Relaxed structures: Rh3Zn2Sb

Films of Rh3Zn2Sb with (11-20) faces were cut to different thicknesses. Each has the bulk's composition, and bare surfaces. Indices refer to the conventional cell of the ordered crystal (P-3m1). The in-plane lattice was held at the bulk's, and all atoms relaxed.

The (11-20) surface of Rh3Zn2Sb (P-3m1), 4.3 Å film, relaxed in r2SCAN:
12
Lattice="5.3277 0 0 0 7.5223 0 0 0 15.1632" pbc="T T F"
Sb 2.664 3.761 6.253
Zn 4.572 1.225 6.489
Zn 0.756 6.298 6.489
Rh 0 3.761 6.552
Rh 1.842 1.189 6.69
Rh 3.486 6.334 6.69
Rh 3.486 2.573 8.473
Rh 1.842 4.95 8.473
Rh 0 0 8.611
Zn 0.756 2.537 8.674
Zn 4.572 4.986 8.674
Sb 2.664 0 8.911

The (11-20) surface of Rh3Zn2Sb (P-3m1), 4.3 Å film, relaxed in PBEsol:
12
Lattice="5.3043 0 0 0 7.4941 0 0 0 15.1632" pbc="T T F"
Sb 2.652 3.747 6.256
Zn 4.541 1.222 6.47
Zn 0.764 6.272 6.47
Rh 0 3.747 6.577
Rh 1.827 1.19 6.698
Rh 3.477 6.304 6.698
Rh 3.477 2.557 8.465
Rh 1.827 4.937 8.465
Rh 0 0 8.586
Zn 0.764 2.525 8.693
Zn 4.541 4.969 8.693
Sb 2.652 0 8.907

The (11-20) surface of Rh3Zn2Sb (P-3m1), 6.5 Å film, relaxed in r2SCAN:
18
Lattice="5.3277 0 0 0 7.5223 0 0 0 17.3265" pbc="T T F"
Sb 2.664 3.761 6.35
Zn 4.549 1.224 6.459
Zn 0.779 6.298 6.459
Rh 1.795 1.272 6.636
Rh 0 3.761 6.605
Rh 3.533 6.251 6.636
Rh 0 0 8.663
Sb 2.664 0 8.663
Zn 0.761 2.508 8.663
Rh 3.506 2.554 8.663
Rh 1.822 4.968 8.663
Zn 4.567 5.014 8.663
Rh 1.795 1.272 10.691
Rh 0 3.761 10.721
Rh 3.533 6.251 10.691
Zn 4.549 1.224 10.868
Zn 0.779 6.298 10.868
Sb 2.664 3.761 10.977

The (11-20) surface of Rh3Zn2Sb (P-3m1), 6.5 Å film, relaxed in PBEsol:
18
Lattice="5.3043 0 0 0 7.4941 0 0 0 17.3265" pbc="T T F"
Sb 2.652 3.747 6.361
Zn 4.519 1.218 6.457
Zn 0.785 6.276 6.457
Rh 1.784 1.27 6.643
Rh 0 3.747 6.619
Rh 3.52 6.224 6.643
Rh 0 0 8.663
Sb 2.652 0 8.663
Zn 0.765 2.495 8.663
Rh 3.494 2.545 8.663
Rh 1.81 4.949 8.663
Zn 4.54 4.999 8.663
Rh 1.784 1.27 10.683
Rh 0 3.747 10.708
Rh 3.52 6.224 10.683
Zn 4.519 1.218 10.869
Zn 0.785 6.276 10.869
Sb 2.652 3.747 10.966

The (11-20) surface of Rh3Zn2Sb (P-3m1), 8.7 Å film, relaxed in r2SCAN:
24
Lattice="5.3277 0 0 0 7.5223 0 0 0 19.4897" pbc="T T F"
Sb 2.664 3.761 6.26
Zn 4.536 1.219 6.434
Zn 0.791 6.303 6.434
Rh 0 3.761 6.616
Rh 1.78 1.278 6.665
Rh 3.547 6.244 6.665
Rh 3.508 2.537 8.649
Rh 1.82 4.985 8.649
Rh 0 0 8.679
Sb 2.664 0 8.692
Zn 0.757 2.507 8.686
Zn 4.571 5.015 8.686
Rh 1.82 1.224 10.84
Zn 4.571 1.254 10.804
Rh 0 3.761 10.811
Sb 2.664 3.761 10.798
Zn 0.757 6.269 10.804
Rh 3.508 6.299 10.84
Rh 3.547 2.483 12.824
Rh 1.78 5.039 12.824
Rh 0 0 12.874
Zn 0.791 2.542 13.055
Zn 4.536 4.98 13.055
Sb 2.664 0 13.23

The (11-20) surface of Rh3Zn2Sb (P-3m1), 8.7 Å film, relaxed in PBEsol:
24
Lattice="5.3043 0 0 0 7.4941 0 0 0 19.4897" pbc="T T F"
Sb 2.652 3.747 6.276
Zn 4.504 1.215 6.434
Zn 0.801 6.279 6.434
Rh 0 3.747 6.636
Rh 1.767 1.28 6.679
Rh 3.537 6.215 6.679
Rh 0 0 8.675
Sb 2.652 0 8.696
Zn 0.76 2.497 8.699
Rh 3.495 2.529 8.651
Rh 1.81 4.965 8.651
Zn 4.544 4.997 8.699
Rh 1.81 1.218 10.839
Zn 4.544 1.25 10.791
Rh 0 3.747 10.814
Sb 2.652 3.747 10.794
Zn 0.76 6.244 10.791
Rh 3.495 6.276 10.839
Rh 3.537 2.467 12.811
Rh 1.767 5.027 12.811
Rh 0 0 12.854
Zn 0.801 2.532 13.055
Zn 4.504 4.962 13.055
Sb 2.652 0 13.214
